Relaxed structures from a DFT study of B on Al's site in AlSb (F-43m); neutral

They can include metastable forms, forms that only their symmetry keeps from distorting, and reference structures, such as a clean host or a free molecule. Many lattices were held, and may come from another functional.

A supercell with the defect (31 Al, 1 B and 32 Sb atoms), relaxed in r2SCAN:
64
Lattice="0 12.3673 0 -12.3673 0 0 0 0 12.3673" pbc="T T T"
B 0.001 0.001 0.001
Al -3.035 3.035 0.008
Al -6.183 6.184 0
Al 0.001 6.182 0
Al -9.332 9.333 0.008
Al -6.182 12.366 -0.001
Sb -10.989 1.381 1.379
Sb -1.377 10.99 1.378
Sb -4.639 1.546 1.547
Sb -7.758 4.61 1.533
Sb -1.547 4.639 1.548
Sb -10.821 7.728 1.546
Sb -4.609 7.76 1.534
Sb -7.728 10.821 1.547
Al -3.034 0.007 3.034
Al -0.008 3.036 3.036
Al -12.359 9.333 3.034
Al -9.332 12.361 3.034
Al -6.191 3.092 3.09
Al -9.276 6.177 3.09
Al -3.091 6.192 3.091
Al -6.177 9.276 3.091
Sb -7.758 1.536 4.609
Sb -1.547 1.546 4.639
Sb -10.834 4.612 4.61
Sb -4.637 4.637 4.637
Sb -7.729 7.729 4.637
Sb -1.534 7.76 4.609
Sb -10.82 10.82 4.638
Sb -4.608 10.831 4.609
Al -6.182 0 6.184
Al 0.001 -0.001 6.183
Al -9.277 3.092 6.176
Al -3.091 3.091 6.191
Al -6.183 6.182 6.183
Al -0.001 6.185 6.184
Al -9.276 9.275 6.19
Al -3.091 9.276 6.177
Sb -10.82 1.546 7.728
Sb -7.73 4.637 7.729
Sb -4.638 7.728 7.729
Sb -1.546 10.82 7.729
Sb -4.608 1.536 7.761
Sb -1.535 4.61 7.758
Sb -10.833 7.759 7.758
Sb -7.758 10.831 7.759
Al -9.333 0.006 9.332
Al -12.36 3.034 9.332
Al -6.178 3.091 9.276
Al -9.276 6.191 9.275
Al -3.093 6.174 9.276
Al -6.19 9.275 9.276
Al -0.008 9.332 9.334
Al -3.033 12.361 9.334
Sb -7.729 1.545 10.82
Sb -10.82 4.638 10.82
Sb -4.611 4.608 10.834
Sb -1.547 7.724 10.82
Sb -7.758 7.758 10.834
Sb -4.638 10.819 10.82
Sb -1.377 1.38 10.991
Sb -10.99 10.989 10.991
Al -9.332 3.034 12.359
Al -3.033 9.332 12.358

A supercell with the defect (107 Al, 1 B and 108 Sb atoms), relaxed in r2SCAN:
216
Lattice="0 18.5509 0 -18.5509 0 0 0 0 18.5509" pbc="T T T"
Al -12.37 0 0
Al -6.18 0 0
B 0.002 0.006 0
Al -3.026 3.027 0.012
Al -9.275 3.089 -0.001
Al -12.394 6.157 -0.001
Al -6.157 6.157 0
Al 0 6.18 -0.001
Al -15.46 9.276 -0.001
Al -9.274 9.277 -0.001
Al -3.09 9.276 0
Al -12.395 12.395 0.001
Al -6.156 12.394 -0.001
Al 0 12.371 0
Al -15.527 15.528 0.012
Al -9.275 15.461 0
Sb -17.178 1.376 1.375
Sb -1.371 17.183 1.374
Sb -10.823 1.544 1.545
Sb -4.637 1.545 1.547
Sb -13.96 4.593 1.534
Sb -7.728 4.635 1.545
Sb -1.546 4.638 1.547
Sb -17.006 7.728 1.544
Sb -10.834 7.715 1.535
Sb -4.636 7.728 1.545
Sb -13.915 10.822 1.546
Sb -7.715 10.836 1.538
Sb -1.545 10.823 1.545
Sb -17.005 13.914 1.547
Sb -10.823 13.915 1.546
Sb -4.591 13.961 1.53
Sb -13.914 17.006 1.548
Sb -7.728 17.005 1.545
Al -3.028 0.009 3.028
Al -0.012 3.027 3.027
Al -18.541 15.527 3.026
Al -15.524 18.543 3.028
Al -9.276 -0.001 3.089
Al -12.383 3.083 3.082
Al -6.183 3.092 3.092
Al -15.469 6.168 3.083
Al -9.279 6.182 3.087
Al -3.093 6.184 3.092
Al -12.368 9.27 3.087
Al -6.181 9.281 3.089
Al 0 9.275 3.089
Al -15.459 12.368 3.092
Al -9.271 12.369 3.089
Al -3.084 12.385 3.082
Al -12.368 15.459 3.092
Al -6.168 15.466 3.082
Sb -13.958 1.535 4.594
Sb -7.728 1.544 4.635
Sb -1.547 1.545 4.638
Sb -17.02 4.591 4.592
Sb -10.83 4.627 4.626
Sb -4.638 4.637 4.638
Sb -13.92 7.717 4.627
Sb -7.73 7.729 4.634
Sb -1.545 7.728 4.636
Sb -17.005 10.822 4.636
Sb -10.821 10.819 4.635
Sb -4.629 10.833 4.63
Sb -13.913 13.912 4.638
Sb -7.719 13.922 4.629
Sb -1.533 13.96 4.592
Sb -17.004 17.004 4.637
Sb -10.823 17.005 4.636
Sb -4.593 17.015 4.594
Al -12.394 -0.001 6.157
Al -6.157 0 6.157
Al 0 -0.001 6.181
Al -15.469 3.084 6.168
Al -9.28 3.088 6.18
Al -3.092 3.092 6.183
Al -12.37 6.178 6.177
Al -6.184 6.184 6.184
Al -0.001 6.157 6.157
Al -15.46 9.27 6.18
Al -9.275 9.275 6.182
Al -3.088 9.281 6.181
Al -12.366 12.366 6.184
Al -6.18 12.372 6.18
Al 0.001 12.394 6.156
Al -15.458 15.458 6.183
Al -9.271 15.461 6.181
Al -3.084 15.467 6.169
Sb -17.006 1.544 7.728
Sb -10.835 1.536 7.714
Sb -4.636 1.544 7.728
Sb -13.921 4.627 7.718
Sb -7.73 4.633 7.729
Sb -1.545 4.635 7.728
Sb -17.012 7.715 7.715
Sb -10.823 7.726 7.726
Sb -4.635 7.73 7.73
Sb -13.916 10.82 7.73
Sb -7.728 10.823 7.728
Sb -1.536 10.835 7.717
Sb -17.005 13.914 7.729
Sb -10.821 13.916 7.731
Sb -4.629 13.921 7.721
Sb -13.915 17.005 7.729
Sb -7.716 17.011 7.715
Sb -1.545 17.005 7.729
Al -15.46 0 9.275
Al -9.275 -0.001 9.275
Al -3.09 0 9.275
Al -12.368 3.087 9.269
Al -6.183 3.086 9.279
Al 0 3.09 9.275
Al -15.46 6.181 9.27
Al -9.275 6.182 9.274
Al -3.09 6.181 9.28
Al -12.367 9.275 9.275
Al -6.183 9.275 9.275
Al 0.002 9.275 9.276
Al -15.461 12.369 9.28
Al -9.275 12.368 9.276
Al -3.088 12.369 9.271
Al -12.369 15.462 9.281
Al -6.181 15.462 9.271
Al 0 15.461 9.275
Sb -13.915 1.545 10.823
Sb -7.717 1.537 10.836
Sb -1.545 1.545 10.823
Sb -17.005 4.635 10.822
Sb -10.821 4.634 10.82
Sb -4.631 4.626 10.83
Sb -13.916 7.73 10.821
Sb -7.728 7.727 10.823
Sb -1.539 7.715 10.835
Sb -17.013 10.836 10.837
Sb -10.823 10.823 10.824
Sb -4.635 10.82 10.821
Sb -13.922 13.922 10.833
Sb -7.73 13.916 10.822
Sb -1.545 13.915 10.823
Sb -17.006 17.006 10.823
Sb -10.835 17.013 10.837
Sb -4.636 17.006 10.823
Al -12.394 0.001 12.394
Al -6.158 0 12.394
Al 0 0 12.37
Al -15.458 3.092 12.367
Al -9.272 3.088 12.369
Al -3.083 3.085 12.382
Al -12.366 6.184 12.366
Al -6.182 6.177 12.369
Al 0.001 6.158 12.393
Al -15.46 9.282 12.37
Al -9.275 9.275 12.368
Al -3.09 9.27 12.37
Al -12.37 12.372 12.373
Al -6.184 12.366 12.367
Al -0.001 12.394 12.395
Al -15.469 15.467 12.382
Al -9.28 15.462 12.37
Al -3.092 15.459 12.368
Sb -17.004 1.546 13.914
Sb -10.823 1.544 13.916
Sb -13.912 4.638 13.913
Sb -7.721 4.627 13.923
Sb -17.005 7.728 13.915
Sb -10.821 7.731 13.916
Sb -4.632 7.716 13.92
Sb -13.921 10.834 13.925
Sb -7.73 10.82 13.917
Sb -1.546 10.822 13.916
Sb -10.831 13.923 13.925
Sb -4.638 13.912 13.913
Sb -7.728 17.006 13.916
Sb -1.547 17.006 13.915
Sb -4.593 1.535 13.957
Sb -1.534 4.593 13.959
Sb -17.02 13.962 13.96
Sb -13.958 17.015 13.958
Al -15.523 0.009 15.523
Al -9.275 0 15.461
Al -18.542 3.028 15.523
Al -12.368 3.092 15.458
Al -6.168 3.084 15.468
Al -15.458 6.183 15.458
Al -9.272 6.181 15.461
Al -3.085 6.169 15.467
Al -12.368 9.282 15.463
Al -6.182 9.27 15.461
Al 0.001 9.276 15.461
Al -15.469 12.386 15.468
Al -9.279 12.369 15.463
Al -3.092 12.368 15.459
Al -12.384 15.467 15.469
Al -6.182 15.459 15.458
Al -0.01 15.528 15.527
Al -3.026 18.544 15.524
Sb -13.914 1.546 17.005
Sb -7.728 1.544 17.006
Sb -17.004 4.637 17.004
Sb -10.823 4.635 17.006
Sb -4.591 4.592 17.02
Sb -13.915 7.728 17.006
Sb -7.717 7.715 17.013
Sb -1.545 7.728 17.006
Sb -17.006 10.823 17.007
Sb -10.835 10.837 17.015
Sb -4.636 10.822 17.006
Sb -7.728 13.915 17.006
Sb -1.546 13.915 17.005
Sb -13.962 13.961 17.021
Sb -10.823 17.006 17.007
Sb -4.636 17.005 17.004
Sb -1.374 1.376 17.179
Sb -17.178 17.182 17.18
Al -15.524 3.027 18.541
Al -3.023 15.529 18.541

A supercell with the defect (31 Al, 1 B and 32 Sb atoms), relaxed in HSE06 with r2SCAN's correction to the forces for the k-mesh:
64
Lattice="0 12.3073 0 -12.3073 0 0 0 0 12.3073" pbc="T T T"
Al -3.016 3.019 0.009
Al -6.153 6.154 0
Al 0.001 6.152 0.001
Al -9.289 9.29 0.008
Sb -10.942 1.366 1.366
Sb -1.366 10.94 1.365
Sb -4.616 1.539 1.539
Sb -7.722 4.585 1.526
Sb -1.54 4.617 1.543
Sb -10.768 7.691 1.539
Sb -4.586 7.722 1.526
Sb -7.691 10.769 1.539
Al -3.017 0.008 3.016
Al -0.007 3.018 3.018
Al -12.299 9.29 3.017
Al -9.289 12.3 3.017
Al -6.161 3.076 3.075
Al -9.231 6.146 3.076
Al -3.077 6.163 3.078
Al -6.145 9.232 3.076
Sb -7.722 1.526 4.586
Sb -1.539 1.538 4.617
Sb -10.781 4.585 4.586
Sb -4.616 4.615 4.616
Sb -7.692 7.692 4.615
Sb -1.525 7.723 4.586
Sb -10.768 10.768 4.616
Sb -4.585 10.782 4.585
Al -9.23 3.077 6.146
Al -3.075 9.232 6.146
Al -6.153 0.001 6.153
Al 0.001 0 6.154
Al -3.076 3.076 6.161
Al -6.154 6.154 6.153
Al 0 6.154 6.153
Al -9.231 9.232 6.161
Sb -10.768 1.539 7.691
Sb -4.585 1.526 7.723
Sb -7.692 4.616 7.693
Sb -1.526 4.585 7.722
Sb -10.782 7.722 7.722
Sb -4.615 7.692 7.691
Sb -7.722 10.782 7.722
Sb -1.539 10.768 7.692
Al -6.146 3.076 9.231
Al -3.077 6.144 9.229
Al -9.231 6.163 9.231
Al -6.162 9.23 9.23
Al -9.29 0.007 9.289
Al -12.299 3.018 9.289
Al -0.009 9.287 9.29
Al -3.018 12.299 9.29
Sb -7.691 1.538 10.768
Sb -10.767 4.616 10.768
Sb -4.586 4.585 10.782
Sb -7.722 7.722 10.783
Sb -1.54 7.685 10.768
Sb -4.616 10.764 10.767
Sb -1.366 1.366 10.942
Sb -10.942 10.939 10.941
Al -6.152 -0.001 12.306
B 0.001 0 12.306
Al -9.288 3.017 12.299
Al -3.016 9.287 12.298

A supercell with the defect (31 Al, 1 B and 32 Sb atoms), relaxed in PBEsol with r2SCAN's correction to the forces for the k-mesh:
64
Lattice="0 12.3379 0 -12.3379 0 0 0 0 12.3379" pbc="T T T"
Al -6.169 0 0
B 0 0 0
Al -3.023 3.023 0.008
Al -6.169 6.169 0
Al 0 6.169 0
Al -9.315 9.315 0.008
Sb -10.973 1.364 1.365
Sb -1.365 10.973 1.365
Sb -4.631 1.546 1.546
Sb -7.743 4.595 1.528
Sb -1.546 4.631 1.546
Sb -10.792 7.707 1.546
Sb -4.596 7.742 1.528
Sb -7.707 10.792 1.546
Al -3.023 0.008 3.023
Al -0.008 3.023 3.023
Al -12.33 9.315 3.023
Al -9.315 12.33 3.023
Al -6.179 3.086 3.086
Al -9.252 6.159 3.086
Al -3.086 6.179 3.086
Al -6.158 9.252 3.086
Sb -7.743 1.528 4.596
Sb -1.546 1.546 4.631
Sb -10.81 4.595 4.596
Sb -4.627 4.627 4.627
Sb -7.711 7.711 4.627
Sb -1.528 7.742 4.596
Sb -10.792 10.792 4.631
Sb -4.596 10.81 4.596
Al -6.169 0 6.169
Al 0 0 6.169
Al -9.252 3.086 6.158
Al -3.086 3.086 6.179
Al -6.169 6.169 6.169
Al 0 6.169 6.169
Al -9.252 9.252 6.179
Al -3.086 9.252 6.158
Sb -10.792 1.546 7.707
Sb -4.596 1.528 7.743
Sb -7.711 4.627 7.711
Sb -1.528 4.595 7.743
Sb -10.81 7.742 7.743
Sb -4.627 7.711 7.711
Sb -7.743 10.81 7.743
Sb -1.546 10.792 7.707
Al -9.315 0.008 9.315
Al -12.33 3.023 9.315
Al -6.158 3.086 9.252
Al -9.252 6.179 9.252
Al -3.086 6.159 9.252
Al -6.179 9.252 9.252
Al -0.008 9.315 9.315
Al -3.023 12.33 9.315
Sb -7.707 1.546 10.792
Sb -10.792 4.631 10.792
Sb -4.596 4.595 10.81
Sb -7.743 7.742 10.81
Sb -1.546 7.707 10.792
Sb -4.631 10.792 10.792
Sb -1.365 1.364 10.974
Sb -10.973 10.973 10.974
Al -9.315 3.023 12.33
Al -3.023 9.315 12.33
